Relaxed structures: MoSSe

The amount of Br in MoSSe was varied, by putting it in place of one S atom (site 1 of 4) in cells of 24 and 12 atoms. In each cell the atoms and the lattice relaxed.

Br substituting for S (site 1 of 4) in MoSSe (Cm), 12.5% Br, spin-polarized, relaxed in PBE+D3(BJ) (GPAW):
24
Lattice="-1.1578 -3.2194 5.4519 1.1559 -3.2196 -5.4525 12.8029 1.6134 -0.1253" pbc="T T T"
Mo 10.42 -1.574 -4.441
Se 2.248 -3.212 -3.318
S 8.544 -1.592 -2.945
Se 5.553 -3.221 -2.619
Se 11.703 -1.612 -2.257
Mo 9.831 -3.217 -1.687
Mo 9.836 0.003 -1.713
Mo 3.509 -3.222 -1.136
Se 1.635 -4.828 -0.601
Se 1.646 -1.608 -0.606
S 7.919 -3.216 -0.191
S 7.977 0.003 -0.191
S 4.821 -4.829 0.073
S 4.815 -1.609 0.074
S 10.974 -3.218 0.427
Br 11.27 0 0.507
Mo 9.264 -1.64 1.011
Mo 2.941 -4.828 1.555
Mo 2.933 -1.609 1.558
Se 1.091 -3.224 2.135
S 7.387 -1.621 2.507
Se 4.397 -3.217 2.835
Se 10.546 -1.603 3.196
Mo 2.352 -3.215 4.316

Br substituting for S (site 1 of 4) in MoSSe (Cm), 25% Br, spin-polarized, relaxed in PBE+D3(BJ) (GPAW):
12
Lattice="0 3.2252 0 -1.1593 0 5.4495 12.9566 -1.6126 -0.0983" pbc="T T T"
S 4.88 1.613 0.083
Br 11.402 0 0.519
Mo 9.329 1.613 0.973
Mo 2.999 1.613 1.562
Se 1.158 0 2.146
S 7.472 1.613 2.508
Se 4.46 0 2.841
Se 10.582 1.613 3.192
Mo 8.719 0 3.814
Mo 2.414 0 4.325
Se 0.543 1.613 4.848
S 6.826 0 5.296
